Trigonal Ca3MnPtO6 from first principles

The starting structure is that of Sr3ZnPtO6 (R-3c), with Zn replaced by Mn, and Sr replaced by Ca.

VASP relaxed the atoms and the lattice in PBE+U, with PBE PAW potentials (O, Ca_pv, Mn_pv, Pt), a 520 eV cutoff, Gaussian smearing of 0.05 eV, U = 3.9 eV on Mn d and 4×4×4 k-points along the computed cell's own vectors. r2SCAN was run once at that geometry, with no U, from the same starting spins. The spins are collinear and spin–orbit coupling is left out, so no moment has an orbital part. An atom's moment is the part within a sphere round it, so the atoms' moments needn't add up to the cell's. In a test, such moments on V to Ni lay typically 0.2 to 0.4 μB from measured ordered moments. In a test, a search of spin orders like the one below ended with antiparallel spins for three in four known antiferromagnets, and with parallel ones for seven in eight ferromagnets.

Computing times, on virtual CPUs of a shared server
Method | k-points | Work | Runs | Total CPU time
PBE+U (VASP) | 4×4×4 | 1 cell of 22 atoms, relaxed | 4 | 50 min
r2SCAN (VASP) | 4×4×4 | 1 cell of 22 atoms, fixed geometry | 1 | 23 min
A total includes any relaxation, mostly from another method's geometry, and further runs for band edges, spin states, other properties or references, whose cells and meshes can differ.

The PBE+U formation energy is against the pure elements, each relaxed by the same method but with no U on Mn. It includes the fitted corrections of Wang et al. (2021) that the Materials Project uses: −0.687 eV for each O and −1.668 eV for each Mn. In a test on known compounds, such values lay typically 0.05 eV per atom from measured enthalpies, and over 0.18 in one case of ten. It doesn't show whether the crystal is stable against other compounds.

The crystal is trigonal (R-3c). Its 22-atom cell in fractional coordinates:
a, b, c = 6.54, 6.54, 6.54 Å; α, β, γ = 90.96°, 90.96°, 90.96°
O 0.0807 0.2975 0.9527
O 0.9527 0.0807 0.2975
O 0.2975 0.9527 0.0807
O 0.2025 0.4193 0.5473
O 0.5473 0.2025 0.4193
O 0.4193 0.5473 0.2025
O 0.9193 0.7025 0.0473
O 0.0473 0.9193 0.7025
O 0.7025 0.0473 0.9193
O 0.7975 0.5807 0.4527
O 0.5807 0.4527 0.7975
O 0.4527 0.7975 0.5807
Ca 0.75 0.3887 0.1113
Ca 0.1113 0.75 0.3887
Ca 0.6113 0.8887 0.25
Ca 0.25 0.6113 0.8887
Ca 0.8887 0.25 0.6113
Ca 0.3887 0.1113 0.75
Mn 0.75 0.75 0.75
Mn 0.25 0.25 0.25
Pt 0.5 0.5 0.5
Pt 0 0 0

Spin moments in μB, in the same order of atoms:
PBE+U: −0.02 −0.02 −0.02 −0.02 −0.02 −0.02 0.02 0.02 0.02 0.02 0.02 0.02 0.00 0.00 0.00 0.00 0.00 0.00 4.57 −4.57 0.00 0.00
r2SCAN: −0.04 −0.04 −0.04 −0.04 −0.04 −0.04 0.04 0.04 0.04 0.04 0.04 0.04 0.01 0.01 −0.01 −0.01 −0.01 0.01 4.48 −4.48 0.00 0.00

Net spin moment of the 22-atom cell: PBE+U gives 0.00 μB, r2SCAN gives 0.00 μB
Formation energy: PBE+U gives −2.499 eV/atom
Volume: PBE+U gives 12.71 Å³ per atom

In PBE+U the state given has antiparallel spins that cancel, and a gap at the computed k-points. Its spins started with sizes of 5 μB on Mn. The crystal was first relaxed from a start with parallel spins, and one other pattern of signs was then tried at that geometry. That lay 4 meV per atom of Mn below the first state, so it was relaxed in its turn and is the one given. The first had parallel spins, with a net moment of 10.00 μB for this cell. So small a difference leaves the true order open. The relaxation kept the symmetry of the atoms and their starting spins. Any distortions of under 0.02 Å were then averaged out.